Crystal record: CsK2Ac3Te6 (C2/m)

CsK2Ac3Te6 was built from CsAcTe2 (R-3m) by replacing 66.7% of the Cs by K in an ordered pattern.

Our DFT code relaxed the cell in r2SCAN, with our DFT code's soft PAW datasets, plane waves to 590 eV, Gaussian smearing of 0.02 eV. A copy was also relaxed with the hybrid HSE06 (VASP) and PBEsol (our DFT code).

Computing times, on virtual CPUs of a shared AMD EPYC server
Method | k-points | One run
r2SCAN (our DFT code) | 3×3×3 | 79 s on 2 CPUs
PBEsol (our DFT code) | 3×3×3 | 70 s on 2 CPUs
HSE06 (VASP) | 2×2×2 | not given
HISS+SOC (our DFT code) | 2×2×2 | 7.9 min on 16 CPUs
One run is the wall time to compute the 12-atom cell from scratch, at fixed geometry with those k-points, plus any analysis of its bands, orbitals and charges, which differs between methods. Semilocal runs correct the energies, forces and stresses of HSE06 (VASP) and HISS+SOC (our DFT code) for a coarse k-mesh, and a single run's time leaves them out.

Spin-orbit coupling is left out of the properties listed below, though the crystal holds Ac and Te. The HSE06 k-mesh is coarse, which can put its gap about 0.05 eV off.

Band gap (eV): r2SCAN gives 2.26, HSE06 gives 2.58, PBEsol gives 1.74
Formation energy (eV/atom): r2SCAN gives −1.777, HSE06 gives −1.713, PBEsol gives −1.449
Volume per atom (Å³): r2SCAN gives 43.74, HSE06 gives 43.58, PBEsol gives 41.80
Mean static permittivity: r2SCAN gives 11.3, PBEsol gives 12.5
Bulk modulus (GPa): PBEsol gives 25

In r2SCAN the gap is indirect; the valence edge is mainly Te p; the conduction edge is mainly Ac d.

At 0 K, r2SCAN finds no imaginary vibration at the zone centre. Its r2SCAN energy of mixing from CsAcTe2 and KAcTe2 in the R-3m structure is +12 meV/atom.

The crystal is monoclinic (C2/m). Its primitive cell in extended XYZ format, in Å:
12
Lattice="-7.3168 -4.2243 -0.0013 7.3161 -4.2231 0.0007 2.4401 1.4088 8.4926" pbc="T T T"
Te -2.48 -4.248 6.082
Te 7.317 -4.175 6.076
Te 2.481 -4.247 6.075
Te 2.397 -7.015 2.417
Te 4.878 -2.863 2.417
Te 0.042 -2.791 2.409
K -0.005 -8.441 -0.001
K 2.442 -4.23 0
Cs -2.439 -4.224 -0.001
Ac -2.432 -1.42 4.246
Ac -0.007 -5.62 4.246
Ac 2.439 -1.407 4.246